Gd2Co9C6 (P6/mmm)

The starting structure is that of Y2Rh9B6 (P6/mmm), with Y replaced by Gd, B replaced by C, and Rh replaced by Co.

VASP relaxed the atoms and the lattice in PBE+U, with PBE PAW potentials (C, Co, Gd), a 520 eV cutoff, Gaussian smearing of 0.1 eV, U = 6 eV on Gd f and 6×6×3 k-points along the computed cell's own vectors. The spins are collinear and spin–orbit coupling is left out, so no moment has an orbital part. An atom's moment is the part within a sphere round it, so the atoms' moments needn't add up to the cell's. In a test, a search of spin orders like the one below ended with antiparallel spins for three in four known antiferromagnets, and with parallel ones for seven in eight ferromagnets.

Computing times, on virtual CPUs of a shared Intel Xeon server
Method | k-points | Work | Runs | Total CPU time
PBE+U (VASP) | 6×6×3 | 1 cell of 17 atoms, relaxed | 6 | 4.1 h
A total includes any relaxation, mostly from another method's geometry, and further runs for band edges, spin states, other properties or references, whose cells and meshes can differ.

The PBE+U formation energy is against the pure elements, each relaxed by the same method, and has no fitted corrections. In a test on known compounds, such values lay typically 0.05 eV per atom from measured enthalpies, and over 0.18 in one case of ten. It doesn't show whether the crystal is stable against other compounds.

Property | Method and value
Net spin moment of the 17-atom cell | PBE+U gives 13.82 μB
Formation energy | PBE+U gives 0.017 eV/atom
Volume | PBE+U gives 10.56 Å³ per atom

In PBE+U the state given has parallel spins, and no gap or one of under 0.1 eV. Its spins started with sizes of 2.5 μB on Co and 7 μB on Gd. The crystal was first relaxed from a start with the spin of Gd opposed to those of the 3d metals, and two other patterns of signs were then tried at that geometry. The first state is the one given. The nearest other had antiparallel spins that cancel, and lay 2 meV per atom of Gd above it. So small a difference leaves the true order open. The relaxation kept the symmetry of the atoms and their starting spins. Any distortions of under 0.02 Å were then averaged out.

The crystal is hexagonal, P6/mmm (No. 191), with a = 5.013 Å, c = 8.246 Å. These and the sites are of the conventional cell, and the computed one has 17 atoms.

Element | Site | Position | Spin moment in PBE+U (μB)
C | 2c | 1/3, 2/3, 0 | 0.00
C | 4h | 1/3, 2/3, 0.3293 | −0.01
Co | 6i | 0, 1/2, 0.1528 | −0.05
Co | 3g | 0, 1/2, 1/2 | −0.06
Gd | 2e | 0, 0, 0.3025 | 6.89